Relaxed structures: TaPd2Cu

In TaPd2Cu, every Cu atom was replaced by Ni or Au. Each began in the structure of TaPd2Cu, and the atoms and the lattice relaxed within its symmetry.

TaPd2Cu (I4/mmm), relaxed in PBEsol (our DFT code):
{"group": "I4/mmm", "cell": {"a": 3.845, "c": 7.731}, "sites": [["Cu", "2b", 0, 0, 0.5], ["Pd", "4d", 0, 0.5, 0.25], ["Ta", "2a", 0, 0, 0]]}

TaPd2Cu (I4/mmm), relaxed in SCAN+rVV10 (VASP):
{"group": "I4/mmm", "cell": {"a": 3.844, "c": 7.691}, "sites": [["Cu", "2b", 0, 0, 0.5], ["Pd", "4d", 0, 0.5, 0.25], ["Ta", "2a", 0, 0, 0]]}

TaPd2Cu (I4/mmm), relaxed in HSE06 (our DFT code):
{"group": "I4/mmm", "cell": {"a": 3.88, "c": 7.723}, "sites": [["Cu", "2b", 0, 0, 0.5], ["Pd", "4d", 0, 0.5, 0.25], ["Ta", "2a", 0, 0, 0]]}

TaPd2Cu (I4/mmm), relaxed in HISS (our DFT code):
{"group": "I4/mmm", "cell": {"a": 3.874, "c": 7.695}, "sites": [["Cu", "2b", 0, 0, 0.5], ["Pd", "4d", 0, 0.5, 0.25], ["Ta", "2a", 0, 0, 0]]}

TaPd2Cu (I4/mmm), relaxed in LDA (SIESTA):
{"group": "I4/mmm", "cell": {"a": 3.811, "c": 7.658}, "sites": [["Cu", "2b", 0, 0, 0.5], ["Pd", "4d", 0, 0.5, 0.25], ["Ta", "2a", 0, 0, 0]]}

TaPd2Ni (I4/mmm), relaxed in PBEsol (our DFT code):
{"group": "I4/mmm", "cell": {"a": 3.78, "c": 7.834}, "sites": [["Ni", "2b", 0, 0, 0.5], ["Pd", "4d", 0, 0.5, 0.25], ["Ta", "2a", 0, 0, 0]]}

TaPd2Ni (I4/mmm), relaxed in SCAN+rVV10 (VASP):
{"group": "I4/mmm", "cell": {"a": 3.776, "c": 7.813}, "sites": [["Ni", "2b", 0, 0, 0.5], ["Pd", "4d", 0, 0.5, 0.25], ["Ta", "2a", 0, 0, 0]]}

TaPd2Ni (I4/mmm), relaxed in HSE06 (our DFT code):
{"group": "I4/mmm", "cell": {"a": 3.788, "c": 7.872}, "sites": [["Ni", "2b", 0, 0, 0.5], ["Pd", "4d", 0, 0.5, 0.25], ["Ta", "2a", 0, 0, 0]]}

TaPd2Ni (I4/mmm), relaxed in HISS (our DFT code):
{"group": "I4/mmm", "cell": {"a": 3.777, "c": 7.853}, "sites": [["Ni", "2b", 0, 0, 0.5], ["Pd", "4d", 0, 0.5, 0.25], ["Ta", "2a", 0, 0, 0]]}

TaPd2Ni (I4/mmm), relaxed in LDA (SIESTA):
{"group": "I4/mmm", "cell": {"a": 3.745, "c": 7.766}, "sites": [["Ni", "2b", 0, 0, 0.5], ["Pd", "4d", 0, 0.5, 0.25], ["Ta", "2a", 0, 0, 0]]}

TaPd2Au (I4/mmm), relaxed in r2SCAN (our DFT code):
{"group": "I4/mmm", "cell": {"a": 3.964, "c": 8.04}, "sites": [["Au", "2b", 0, 0, 0.5], ["Pd", "4d", 0, 0.5, 0.25], ["Ta", "2a", 0, 0, 0]]}

TaPd2Au (I4/mmm), relaxed in SCAN+rVV10 (VASP):
{"group": "I4/mmm", "cell": {"a": 3.923, "c": 8.008}, "sites": [["Au", "2b", 0, 0, 0.5], ["Pd", "4d", 0, 0.5, 0.25], ["Ta", "2a", 0, 0, 0]]}

TaPd2Au (I4/mmm), relaxed in HSE06 (our DFT code):
{"group": "I4/mmm", "cell": {"a": 3.96, "c": 8.02}, "sites": [["Au", "2b", 0, 0, 0.5], ["Pd", "4d", 0, 0.5, 0.25], ["Ta", "2a", 0, 0, 0]]}

TaPd2Au (I4/mmm), relaxed in HISS (our DFT code):
{"group": "I4/mmm", "cell": {"a": 3.95, "c": 8.008}, "sites": [["Au", "2b", 0, 0, 0.5], ["Pd", "4d", 0, 0.5, 0.25], ["Ta", "2a", 0, 0, 0]]}

TaPd2Au (I4/mmm), relaxed in LDA (SIESTA):
{"group": "I4/mmm", "cell": {"a": 3.922, "c": 7.883}, "sites": [["Au", "2b", 0, 0, 0.5], ["Pd", "4d", 0, 0.5, 0.25], ["Ta", "2a", 0, 0, 0]]}

TaPd2Au (I4/mmm), held on the lattice of TaPd2Cu, relaxed in PBEsol (our DFT code):
{"group": "I4/mmm", "cell": {"a": 3.845, "c": 7.731}, "sites": [["Au", "2b", 0, 0, 0.5], ["Pd", "4d", 0, 0.5, 0.25], ["Ta", "2a", 0, 0, 0]]}

TaPd2Au (I4/mmm), held on the lattice of TaPd2Cu, relaxed in r2SCAN (our DFT code):
{"group": "I4/mmm", "cell": {"a": 3.868, "c": 7.76}, "sites": [["Au", "2b", 0, 0, 0.5], ["Pd", "4d", 0, 0.5, 0.25], ["Ta", "2a", 0, 0, 0]]}

TaPd2Au (I4/mmm), held on the lattice of TaPd2Cu, relaxed in SCAN+rVV10 (VASP):
{"group": "I4/mmm", "cell": {"a": 3.844, "c": 7.692}, "sites": [["Au", "2b", 0, 0, 0.5], ["Pd", "4d", 0, 0.5, 0.25], ["Ta", "2a", 0, 0, 0]]}

TaPd2Au (I4/mmm), held on the lattice of TaPd2Cu, relaxed in HSE06 (our DFT code):
{"group": "I4/mmm", "cell": {"a": 3.88, "c": 7.724}, "sites": [["Au", "2b", 0, 0, 0.5], ["Pd", "4d", 0, 0.5, 0.25], ["Ta", "2a", 0, 0, 0]]}

TaPd2Au (I4/mmm), held on the lattice of TaPd2Cu, relaxed in HISS (our DFT code):
{"group": "I4/mmm", "cell": {"a": 3.874, "c": 7.695}, "sites": [["Au", "2b", 0, 0, 0.5], ["Pd", "4d", 0, 0.5, 0.25], ["Ta", "2a", 0, 0, 0]]}

TaPd2Au (I4/mmm), held on the lattice of TaPd2Cu, relaxed in LDA (SIESTA):
{"group": "I4/mmm", "cell": {"a": 3.811, "c": 7.658}, "sites": [["Au", "2b", 0, 0, 0.5], ["Pd", "4d", 0, 0.5, 0.25], ["Ta", "2a", 0, 0, 0]]}
